Trigonal HfTi4V2N7 from first principles

The starting structure is that of TiN (Fm-3m), with 1/7 of the Ti replaced by Hf and 2/7 of the Ti replaced by V in one ordered arrangement.

How was it computed?
PBEsol: plane-wave DFT (Quantum ESPRESSO), gave the structure
PET-OMat-S: machine-learned potential, relaxed for itself

Computing times, on virtual CPUs of a shared server
Method | k-points | One run
PBEsol (Quantum ESPRESSO) | 12×12×12 | 14 min on 16 CPUs
PET-OMat-S | n/a | under 1 s on 1 CPU
One run is the wall time to compute the 14-atom cell from scratch, at fixed geometry with those k-points, plus any analysis of its bands, orbitals and charges, which differs between methods.

The density of states is a broadened average over interpolated bands, and can be 20% or more from the value at the Fermi level itself.

What does the calculation predict?
Property | PBEsol | PET-OMat-S
Formation energy (eV/atom) | −1.719 | −1.550
Volume per atom (Å³) | 9.35 | 9.69
Bulk modulus (GPa) | n/a | 260
Density of states within 0.4 eV of E_F (states/eV per atom) | 0.50 | n/a

It has no band gap in PBEsol, and the states at the Fermi level are mainly Ti d and V d.

What is known of its stability?
At 0 K, PET-OMat-S finds it unstable, with imaginary vibration in a supercell of 56 atoms (down to 139i cm⁻¹).

Where are the atoms?
data_HfTi4V2N7
_symmetry_space_group_name_H-M 'R3m'
_symmetry_Int_Tables_number 160
_cell_length_a 2.987
_cell_length_b 2.987
_cell_length_c 50.834
_cell_angle_alpha 90
_cell_angle_beta 90
_cell_angle_gamma 120
loop_
_atom_site_label
_atom_site_fract_x
_atom_site_fract_y
_atom_site_fract_z
N1 0 0 0.6423
N2 0 0 0.9304
N3 0 0 0.2166
N4 0 0 0.5019
N5 0 0 0.7823
N6 0 0 0.0702
N7 0 0 0.3563
Ti1 0 0 0.9987
Ti2 0 0 0.5735
Ti3 0 0 0.8593
Ti4 0 0 0.7139
V1 0 0 0.2866
V2 0 0 0.426
Hf1 0 0 0.142